Crystal record: MoRu4Ge3 (I4/mmm)

This crystal was modelled from VRu4Ge3 (I4/mmm) by replacing V by Mo.

r2SCAN: meta-GGA DFT (VASP), gave the structure
PBEsol: plane-wave DFT (Quantum ESPRESSO), relaxed for itself
PBEsol+SOC: plane-wave DFT (VASP), at the r2SCAN geometry
PET-OMat-S: machine-learned potential, relaxed for itself

Computing times, on virtual CPUs of a shared Intel Xeon server
Method | k-points | One run
r2SCAN (VASP) | 9×9×9 | not given
r2SCAN (GPAW) | 9×9×9 | 16 min on 8 CPUs
PBEsol (Quantum ESPRESSO) | 9×9×9 | not given
PBEsol+SOC (VASP) | 9×9×9 | not given
SCAN (VASP) | 9×9×9 | not given
PET-OMat-S | n/a | under 1 s on 1 CPU
PBEsol+DMFT (w2dynamics) | 10×10×10 | not given
One run is the wall time to compute the 8-atom cell from scratch, at fixed geometry with those k-points, plus any analysis of its bands, orbitals and charges, which differs between methods. DMFT's k-points and times are for primitive cells, which can have fewer atoms, and one run covers its bands and all the iterations of its loop.

r2SCAN tends to overstate a metal's moments. The density of states is a broadened average over interpolated bands, and can be 20% or more from the value at the Fermi level itself. The spins were started parallel, and another order may lie lower.

Formation energy (eV/atom): r2SCAN gives −0.081, PBEsol gives −0.104, PET-OMat-S gives −0.067
Spin moment per atom (μB): r2SCAN gives 0.22, PBEsol gives 0.18, PBEsol+SOC gives 0.19
Volume per atom (Å³): r2SCAN gives 14.05, PBEsol gives 13.82, PET-OMat-S gives 14.31
Bulk modulus (GPa): PET-OMat-S gives 211
Density of states at E_F (states/eV per atom): r2SCAN gives 0.46, PBEsol gives 0.82, PBEsol+SOC gives 0.81

It has no band gap in r2SCAN, and the states at the Fermi level are mainly Ru d and Mo d. GAM in the program VASP disagrees on the formation energy, giving −0.348 eV/atom. All-electron LDA in the program FLEUR disagrees on the density of states at E_F, giving 1.04 states/eV per atom. Dynamical mean-field theory (PBEsol+DMFT in w2dynamics; U = 3.2 eV and J = 0.53 eV on Mo d; U = 4.7 eV and J = 0.62 eV on Ru d) describes the paramagnet at 600 K. Such results depend on U and J. The paramagnet is a metal whose quasiparticles are damped, so its mass enhancement is rough. It has a mass enhancement of 1.6 and unscreened d moments of up to 0.9 μB.

At 0 K, PET-OMat-S finds no imaginary vibration in a supercell of 64 atoms.

Tetragonal, I4/mmm (No. 139), with a = 4.274 Å, c = 12.306 Å
Mo 2a (0, 0, 0)
Ge 2b (0, 0, 1/2), 4e (0, 0, 0.2489)
Ru 8g (0, 1/2, 0.1283)